Relaxed structures: Cs3RbF4

In Cs3RbF4, one Rb atom in 4 was replaced by K, Ag or Ba. All runs used one cell of 32 atoms, in which the atoms and the lattice relaxed.

K substituting for Rb in Cs3RbF4 (Pm-3m), 1 in 4, relaxed in PBEsol:
{"group": "Im-3m", "cell": {"a": 11.743}, "sites": [["Cs", "24h", 0, 0.2491, 0.2491], ["F", "8c", 0.25, 0.25, 0.25], ["F", "12d", 0, 0.25, 0.5], ["F", "12e", 0, 0, 0.2435], ["K", "2a", 0, 0, 0], ["Rb", "6b", 0, 0, 0.5]]}

Ag substituting for Rb in Cs3RbF4 (Pm-3m), 1 in 4, relaxed in PBEsol:
32
Lattice="-5.8975 5.8405 -5.8971 -5.8994 -5.8414 5.8981 5.8984 5.8408 5.8965" pbc="T T T"
Cs -5.945 2.925 -2.905
Cs -2.967 5.891 -2.925
F -2.971 0.005 0.014
Cs -0.032 0.042 0.014
Cs -5.915 0.076 0.014
F -8.885 0.785 0.027
F -5.61 2.926 0.007
Rb -2.935 2.927 0.032
F -0.227 2.925 0.008
Cs -5.929 5.777 0.014
F -2.971 5.845 0.014
Cs -0.017 5.809 0.014
Cs -5.945 2.925 2.92
Cs 0.029 2.925 2.915
Cs -5.866 -2.916 2.999
Cs -2.968 -0.056 2.971
F -5.917 0.004 2.962
F -0.021 0.005 2.965
F -0.02 5.845 2.964
Cs 2.931 5.802 2.957
Cs -2.968 5.909 2.957
F -2.95 2.928 3.119
F 2.941 2.925 3.188
F -2.987 -0.837 5.923
F -5.692 2.926 5.901
F -0.154 2.928 5.902
Rb 2.878 2.928 5.888
Rb -2.938 2.981 5.898
Ag -3.031 -2.945 5.954
F 2.943 2.926 8.566
F -2.949 2.927 8.665
F -0.02 0.005 8.858

Ba substituting for Rb in Cs3RbF4 (Pm-3m), 1 in 4, relaxed in PBEsol:
{"group": "Im-3m", "cell": {"a": 11.906}, "sites": [["Ba", "2a", 0, 0, 0], ["Cs", "24h", 0, 0.2514, 0.2514], ["F", "8c", 0.25, 0.25, 0.25], ["F", "12d", 0, 0.25, 0.5], ["F", "12e", 0, 0, 0.2179], ["Rb", "6b", 0, 0, 0.5]]}

Ba substituting for Rb in Cs3RbF4 (Pm-3m), 1 in 4, relaxed in r2SCAN:
{"group": "Im-3m", "cell": {"a": 12.009}, "sites": [["Ba", "2a", 0, 0, 0], ["Cs", "24h", 0, 0.2514, 0.2514], ["F", "8c", 0.25, 0.25, 0.25], ["F", "12d", 0, 0.25, 0.5], ["F", "12e", 0, 0, 0.2181], ["Rb", "6b", 0, 0, 0.5]]}
